Relaxed structures: AuCu4

One point defect at a time was put into AuCu4: Cu vacancy; Au-on-Cu antisite; Au vacancy. The perfect cell has 30 atoms. Its lattice was held, and the atoms relaxed.

AuCu4 (C2/m), relaxed in r2SCAN:
{"group": "C2/m", "cell": {"a": 8.317, "b": 3.683, "c": 5.881, "beta": 135.0}, "sites": [["Au", "2a", 0, 0, 0], ["Cu", "4i", 0.0954, 0.5, 0.7882], ["Cu", "4i", 0.1929, 0, 0.5977]]}

AuCu4 (started in C2/m), relaxed in PBEsol (doubtful: it relaxed to a cell whose proportions differ from the given one's by over 8%):
{"group": "I4/m", "cell": {"a": 5.838, "c": 3.679}, "sites": [["Au", "2a", 0, 0, 0], ["Cu", "8h", 0.0952, 0.3064, 0.5]]}

AuCu4 (C2/m), relaxed in r2SCAN+D3(BJ):
{"group": "C2/m", "cell": {"a": 8.255, "b": 3.658, "c": 5.837, "beta": 135.0}, "sites": [["Au", "2a", 0, 0, 0], ["Cu", "4i", 0.0953, 0.5, 0.7882], ["Cu", "4i", 0.1929, 0, 0.5978]]}

A neutral Cu vacancy in AuCu4 (C2/m), 30-atom cell, relaxed in r2SCAN:
29
Lattice="2.9406 -2.9406 5.5251 2.9406 -2.9406 -5.5251 5.8813 5.8813 0" pbc="T T T"
Au 5.883 -0.068 -3.757
Cu 3.484 -1.119 -3.679
Cu 8.26 1.135 -3.689
Cu 5.31 -1.795 -1.852
Cu 4.095 0.546 -1.866
Cu 6.446 1.786 -1.867
Au 2.93 -2.929 -1.846
Cu 7.685 -0.586 -1.844
Cu 1.809 -0.528 -1.831
Cu 9.95 0.566 -1.826
Cu 4.742 -3.498 0
Cu 6.998 -2.375 0
Cu 3.483 -1.105 0
Cu 9.391 -1.14 0
Au 0.049 0.036 0
Au 5.862 0.004 0
Cu 8.245 1.133 0
Cu 4.793 2.381 0
Cu 7.03 3.527 0
Au 2.93 -2.929 1.846
Cu 7.685 -0.586 1.844
Cu 1.809 -0.528 1.831
Cu 9.95 0.566 1.826
Cu 5.31 -1.795 1.852
Cu 4.095 0.546 1.866
Cu 6.446 1.786 1.867
Cu 3.484 -1.119 3.679
Cu 8.26 1.135 3.689
Au 5.883 -0.068 3.757

A neutral Cu vacancy in AuCu4 (C2/m), 30-atom cell, relaxed in PBEsol (doubtful: it relaxed to a cell whose proportions differ from the given one's by over 8%):
29
Lattice="2.919 -2.919 5.5191 2.919 -2.919 -5.5191 5.838 5.838 0" pbc="T T T"
Au 5.839 -0.067 -3.752
Cu 3.457 -1.115 -3.674
Cu 8.2 1.131 -3.686
Cu 4.07 0.542 -1.861
Cu 6.398 1.767 -1.865
Au 2.907 -2.905 -1.841
Cu 5.272 -1.778 -1.849
Cu 7.626 -0.581 -1.843
Cu 1.79 -0.52 -1.832
Cu 9.882 0.562 -1.825
Cu 4.7 -3.468 0
Cu 6.951 -2.365 0
Cu 3.452 -1.093 0
Cu 9.325 -1.136 0
Au 0.05 0.038 0
Au 5.825 0 0
Cu 8.188 1.13 0
Cu 4.75 2.357 0
Cu 6.978 3.498 0
Au 2.907 -2.905 1.841
Cu 5.272 -1.778 1.849
Cu 7.626 -0.581 1.843
Cu 1.79 -0.52 1.832
Cu 9.882 0.562 1.825
Cu 4.07 0.542 1.861
Cu 6.398 1.767 1.865
Cu 3.457 -1.115 3.674
Cu 8.2 1.131 3.686
Au 5.839 -0.067 3.752

A neutral Cu vacancy in AuCu4 (C2/m), 30-atom cell, relaxed in r2SCAN+D3(BJ):
29
Lattice="2.9185 -2.9185 5.4869 2.9185 -2.9185 -5.4869 5.837 5.837 0" pbc="T T T"
Cu 3.456 -1.11 -3.655
Au 5.837 -0.074 -3.738
Cu 8.198 1.126 -3.664
Cu 4.066 0.54 -1.851
Cu 6.397 1.768 -1.858
Au 2.906 -2.904 -1.833
Cu 5.27 -1.78 -1.838
Cu 7.628 -0.583 -1.833
Cu 1.797 -0.516 -1.816
Cu 9.875 0.564 -1.814
Cu 4.701 -3.469 0
Cu 6.944 -2.363 0
Cu 3.45 -1.086 0
Cu 9.324 -1.131 0
Au 0.054 0.039 0
Au 5.823 0.001 0
Cu 8.184 1.126 0
Cu 4.758 2.357 0
Cu 6.975 3.498 0
Au 2.906 -2.904 1.833
Cu 5.27 -1.78 1.838
Cu 7.628 -0.583 1.833
Cu 1.797 -0.516 1.816
Cu 9.875 0.564 1.814
Cu 4.066 0.54 1.851
Cu 6.397 1.768 1.858
Cu 3.456 -1.11 3.655
Au 5.837 -0.074 3.738
Cu 8.198 1.126 3.664

A neutral Au-on-Cu antisite in AuCu4 (C2/m), 30-atom cell, relaxed in r2SCAN:
30
Lattice="2.9406 -2.9406 5.5251 2.9406 -2.9406 -5.5251 5.8813 5.8813 0" pbc="T T T"
Cu 3.485 -1.134 -3.675
Cu 8.269 1.132 -3.67
Au 5.9 0.062 -3.631
Cu 1.789 -0.617 -1.871
Cu 4.093 0.561 -1.879
Cu 9.95 0.55 -1.851
Cu 5.323 -1.805 -1.843
Cu 7.683 -0.539 -1.829
Cu 6.446 1.83 -1.82
Au 8.831 2.927 -1.842
Cu 4.756 -3.511 0
Cu 7.012 -2.347 0
Cu 3.56 -1.208 0
Cu 9.346 -1.134 0
Au 5.875 0.02 0
Au 11.678 -0.047 0
Au 2.387 1.107 0
Cu 8.264 1.14 0
Cu 4.76 2.425 0
Cu 7.028 3.503 0
Cu 5.323 -1.805 1.843
Cu 7.683 -0.539 1.829
Cu 6.446 1.83 1.82
Au 8.831 2.927 1.842
Cu 1.789 -0.617 1.871
Cu 4.093 0.561 1.879
Cu 9.95 0.55 1.851
Au 5.9 0.062 3.631
Cu 3.485 -1.134 3.675
Cu 8.269 1.132 3.67

A neutral Au-on-Cu antisite in AuCu4 (C2/m), 30-atom cell, relaxed in PBEsol (doubtful: it relaxed to a cell whose proportions differ from the given one's by over 8%):
30
Lattice="2.919 -2.919 5.5191 2.919 -2.919 -5.5191 5.838 5.838 0" pbc="T T T"
Cu 3.459 -1.131 -3.671
Cu 8.208 1.127 -3.666
Au 5.854 0.059 -3.629
Cu 1.773 -0.608 -1.866
Cu 4.065 0.558 -1.874
Cu 5.285 -1.787 -1.842
Cu 7.621 -0.534 -1.828
Cu 9.882 0.544 -1.849
Cu 6.397 1.811 -1.819
Au 8.767 2.904 -1.84
Cu 4.718 -3.487 0
Cu 6.963 -2.33 0
Cu 3.529 -1.201 0
Cu 9.277 -1.13 0
Au 5.83 0.02 0
Au 11.596 -0.046 0
Au 2.37 1.106 0
Cu 8.205 1.135 0
Cu 4.721 2.409 0
Cu 6.982 3.477 0
Cu 5.285 -1.787 1.842
Cu 7.621 -0.534 1.828
Cu 9.882 0.544 1.849
Cu 6.397 1.811 1.819
Au 8.767 2.904 1.84
Cu 1.773 -0.608 1.866
Cu 4.065 0.558 1.874
Au 5.854 0.059 3.629
Cu 3.459 -1.131 3.671
Cu 8.208 1.127 3.666

A neutral Au-on-Cu antisite in AuCu4 (C2/m), 30-atom cell, relaxed in r2SCAN+D3(BJ):
30
Lattice="2.9185 -2.9185 5.4869 2.9185 -2.9185 -5.4869 5.837 5.837 0" pbc="T T T"
Cu 3.458 -1.126 -3.649
Au 5.855 0.061 -3.606
Cu 8.207 1.123 -3.644
Cu 1.775 -0.612 -1.857
Cu 4.062 0.557 -1.866
Cu 5.284 -1.791 -1.831
Cu 7.624 -0.534 -1.816
Cu 9.876 0.544 -1.838
Cu 6.397 1.816 -1.806
Au 8.766 2.904 -1.829
Cu 4.721 -3.486 0
Cu 6.958 -2.329 0
Cu 3.533 -1.2 0
Cu 9.275 -1.126 0
Au 5.829 0.021 0
Au 11.59 -0.047 0
Au 2.369 1.101 0
Cu 8.203 1.131 0
Cu 4.724 2.409 0
Cu 6.977 3.478 0
Cu 5.284 -1.791 1.831
Cu 7.624 -0.534 1.816
Cu 9.876 0.544 1.838
Cu 6.397 1.816 1.806
Au 8.766 2.904 1.829
Cu 1.775 -0.612 1.857
Cu 4.062 0.557 1.866
Cu 3.458 -1.126 3.649
Au 5.855 0.061 3.606
Cu 8.207 1.123 3.644

A neutral Au vacancy in AuCu4 (C2/m), 30-atom cell, relaxed in r2SCAN:
{"group": "C2/m", "cell": {"a": 8.317, "b": 11.05, "c": 8.317, "beta": 90.0}, "sites": [["Au", "2d", 0, 0.5, 0.5], ["Au", "4g", 0, 0.3327, 0], ["Au", "4h", 0, 0.1665, 0.5], ["Cu", "4i", 0.1015, 0, 0.289], ["Cu", "4i", 0.1084, 0.5, 0.8004], ["Cu", "4i", 0.1998, 0, 0.6103], ["Cu", "4i", 0.2104, 0.5, 0.0995], ["Cu", "8j", 0.0998, 0.1618, 0.8046], ["Cu", "8j", 0.1091, 0.3334, 0.2969], ["Cu", "8j", 0.1978, 0.1632, 0.1014], ["Cu", "8j", 0.2014, 0.3338, 0.6087]]}

A neutral Au vacancy in AuCu4 (C2/m), 30-atom cell, relaxed in PBEsol (doubtful: it relaxed to a cell whose proportions differ from the given one's by over 8%):
{"group": "C2/m", "cell": {"a": 8.256, "b": 11.038, "c": 8.256, "beta": 90.0}, "sites": [["Au", "2d", 0, 0.5, 0.5], ["Au", "4g", 0, 0.3331, 0], ["Au", "4h", 0, 0.1664, 0.5], ["Cu", "4i", 0.1015, 0, 0.2895], ["Cu", "4i", 0.1075, 0.5, 0.8005], ["Cu", "4i", 0.1995, 0, 0.6091], ["Cu", "4i", 0.2101, 0.5, 0.0996], ["Cu", "8j", 0.0997, 0.162, 0.8049], ["Cu", "8j", 0.1087, 0.3334, 0.2975], ["Cu", "8j", 0.1975, 0.1634, 0.1012], ["Cu", "8j", 0.2009, 0.3337, 0.6084]]}

A neutral Au vacancy in AuCu4 (C2/m), 30-atom cell, relaxed in r2SCAN+D3(BJ):
{"group": "C2/m", "cell": {"a": 8.255, "b": 10.974, "c": 8.255, "beta": 90.0}, "sites": [["Au", "2d", 0, 0.5, 0.5], ["Au", "4g", 0, 0.3333, 0], ["Au", "4h", 0, 0.1664, 0.5], ["Cu", "4i", 0.1011, 0, 0.2881], ["Cu", "4i", 0.108, 0.5, 0.8001], ["Cu", "4i", 0.1997, 0, 0.6096], ["Cu", "4i", 0.2116, 0.5, 0.0992], ["Cu", "8j", 0.0994, 0.1616, 0.8052], ["Cu", "8j", 0.1094, 0.3334, 0.2969], ["Cu", "8j", 0.1972, 0.1629, 0.101], ["Cu", "8j", 0.2013, 0.3337, 0.6091]]}
